Relaxed structures: TiAl2

Films of TiAl2 with (001) faces were cut to different thicknesses. Each has the bulk's composition, and bare surfaces. The in-plane lattice was held at the bulk's, and all atoms relaxed.

The (001) surface of TiAl2 (I41/amd), 6.0 Å film, relaxed in LDA (Quantum ESPRESSO):
6
Lattice="3.894 0 0 0 3.894 0 0 0 17.1409" pbc="T T F"
Al 0 0 6.492
Ti 1.947 1.947 6.765
Al 1.947 0 8.57
Al 0 1.947 8.57
Ti 1.947 1.947 10.376
Al 0 0 10.649

The (001) surface of TiAl2 (I41/amd), 6.0 Å film, relaxed in PBE (VASP):
6
Lattice="3.966 0 0 0 3.966 0 0 0 17.1409" pbc="T T F"
Al 0 0 6.463
Ti 1.983 1.983 6.727
Al 1.983 0 8.57
Al 0 1.983 8.57
Ti 1.983 1.983 10.413
Al 0 0 10.678

The (001) surface of TiAl2 (I41/amd), 12.0 Å film, relaxed in LDA (Quantum ESPRESSO):
12
Lattice="3.894 0 0 0 3.894 0 0 0 23.1223" pbc="T T F"
Al 0 0 6.478
Ti 1.947 1.947 6.768
Al 1.947 0 8.555
Al 0 1.947 8.555
Ti 1.947 1.947 10.439
Al 0 0 10.634
Al 0 1.947 12.489
Ti 1.947 0 12.683
Al 0 0 14.567
Al 1.947 1.947 14.567
Ti 1.947 0 16.354
Al 0 1.947 16.645

The (001) surface of TiAl2 (I41/amd), 12.0 Å film, relaxed in PBE (VASP):
12
Lattice="3.966 0 0 0 3.966 0 0 0 23.1223" pbc="T T F"
Al 0 0 6.394
Ti 1.983 1.983 6.677
Al 1.983 0 8.5
Al 0 1.983 8.501
Ti 1.983 1.983 10.42
Al 0 0 10.614
Al 0 1.983 12.508
Ti 1.983 0 12.702
Al 0 0 14.621
Al 1.983 1.983 14.622
Ti 1.983 0 16.445
Al 0 1.983 16.728

The (001) surface of TiAl2 (I41/amd), 17.9 Å film, relaxed in LDA (Quantum ESPRESSO):
18
Lattice="3.894 0 0 0 3.894 0 0 0 29.1037" pbc="T T F"
Al 0 0 6.485
Ti 1.947 1.947 6.772
Al 1.947 0 8.558
Al 0 1.947 8.562
Ti 1.947 1.947 10.444
Al 0 0 10.636
Al 0 1.947 12.482
Ti 1.947 0 12.689
Al 0 0 14.551
Al 1.947 1.947 14.552
Ti 1.947 0 16.415
Al 0 1.947 16.621
Al 1.947 1.947 18.467
Ti 0 0 18.66
Al 1.947 0 20.545
Al 0 1.947 20.542
Ti 0 0 22.332
Al 1.947 1.947 22.619

The (001) surface of TiAl2 (I41/amd), 17.9 Å film, relaxed in PBE (VASP):
18
Lattice="3.966 0 0 0 3.966 0 0 0 29.1037" pbc="T T F"
Al 0 0 6.347
Ti 1.983 1.983 6.627
Al 1.983 0 8.45
Al 0 1.983 8.454
Ti 1.983 1.983 10.371
Al 0 0 10.564
Al 0 1.983 12.447
Ti 1.983 0 12.656
Al 0 0 14.55
Al 1.983 1.983 14.554
Ti 1.983 0 16.448
Al 0 1.983 16.657
Al 1.983 1.983 18.54
Ti 0 0 18.733
Al 0 1.983 20.65
Al 1.983 0 20.654
Ti 0 0 22.477
Al 1.983 1.983 22.757
